Relaxed structures: LaScH2I4

In LaScH2I4, every Sc atom was replaced by Y, Nd, Gd or Bi. Each began in the structure of LaScH2I4, and the atoms and the lattice relaxed within its symmetry.

LaScH2I4 (C2/m), relaxed in rVV10:
{"group": "C2/m", "cell": {"a": 31.515, "b": 4.041, "c": 7.008, "beta": 102.74}, "sites": [["H", "4i", 0.125, 0.5, 0.9802], ["H", "4i", 0.1251, 0, 0.4229], ["I", "4i", 0.0542, 0, 0.7352], ["I", "4i", 0.0563, 0.5, 0.2084], ["I", "4i", 0.1944, 0.5, 0.3468], ["I", "4i", 0.195, 0, 0.8761], ["La", "4i", 0.1249, 0.5, 0.6207], ["Sc", "4i", 0.1251, 0, 0.1265]]}

LaYH2I4 (C2/m), relaxed in r2SCAN+D3(BJ):
{"group": "C2/m", "cell": {"a": 31.935, "b": 4.1, "c": 7.111, "beta": 102.84}, "sites": [["H", "4i", 0.125, 0.5, 0.9683], ["H", "4i", 0.125, 0, 0.4431], ["I", "4i", 0.0554, 0, 0.7301], ["I", "4i", 0.0566, 0.5, 0.2145], ["I", "4i", 0.1936, 0.5, 0.3516], ["I", "4i", 0.1943, 0, 0.8687], ["La", "4i", 0.1249, 0.5, 0.623], ["Y", "4i", 0.125, 0, 0.1247]]}

LaGdH2I4 (C2/m), spin-polarized, relaxed in r2SCAN+D3(BJ):
{"group": "C2/m", "cell": {"a": 31.917, "b": 4.118, "c": 7.142, "beta": 102.9}, "sites": [["Gd", "4i", 0.125, 0.5, 0.6247], ["H", "4i", 0.125, 0, 0.4668], ["H", "4i", 0.125, 0.5, 0.9459], ["I", "4i", 0.0552, 0.5, 0.2288], ["I", "4i", 0.0563, 0, 0.7155], ["I", "4i", 0.1939, 0, 0.853], ["I", "4i", 0.1945, 0.5, 0.3676], ["La", "4i", 0.1249, 0, 0.1234]]}

LaBiH2I4 (C2/m), unstable to distortion according to a learned potential, relaxed in r2SCAN+D3(BJ):
{"group": "C2/m", "cell": {"a": 32.251, "b": 4.141, "c": 7.17, "beta": 102.84}, "sites": [["Bi", "4i", 0.125, 0, 0.1296], ["H", "4i", 0.125, 0.5, 0.9716], ["H", "4i", 0.1251, 0, 0.451], ["I", "4i", 0.0547, 0.5, 0.2212], ["I", "4i", 0.055, 0, 0.7229], ["I", "4i", 0.1949, 0, 0.863], ["I", "4i", 0.1955, 0.5, 0.3618], ["La", "4i", 0.125, 0.5, 0.6249]]}

LaYH2I4 (C2/m), held on the lattice of LaScH2I4, relaxed in rVV10:
{"group": "C2/m", "cell": {"a": 31.514, "b": 4.041, "c": 7.008, "beta": 102.74}, "sites": [["H", "4i", 0.125, 0.5, 0.9697], ["H", "4i", 0.1251, 0, 0.4414], ["I", "4i", 0.0527, 0, 0.7266], ["I", "4i", 0.0541, 0.5, 0.2128], ["I", "4i", 0.1964, 0.5, 0.3546], ["I", "4i", 0.1969, 0, 0.8698], ["La", "4i", 0.1249, 0.5, 0.6227], ["Y", "4i", 0.1251, 0, 0.1242]]}

LaYH2I4 (C2/m), held on the lattice of LaScH2I4, relaxed in r2SCAN+D3(BJ):
{"group": "C2/m", "cell": {"a": 31.662, "b": 4.01, "c": 6.959, "beta": 102.62}, "sites": [["H", "4i", 0.125, 0.5, 0.9686], ["H", "4i", 0.125, 0, 0.4424], ["I", "4i", 0.054, 0, 0.728], ["I", "4i", 0.0554, 0.5, 0.2139], ["I", "4i", 0.1949, 0.5, 0.353], ["I", "4i", 0.1956, 0, 0.8688], ["La", "4i", 0.1249, 0.5, 0.6228], ["Y", "4i", 0.1251, 0, 0.1241]]}
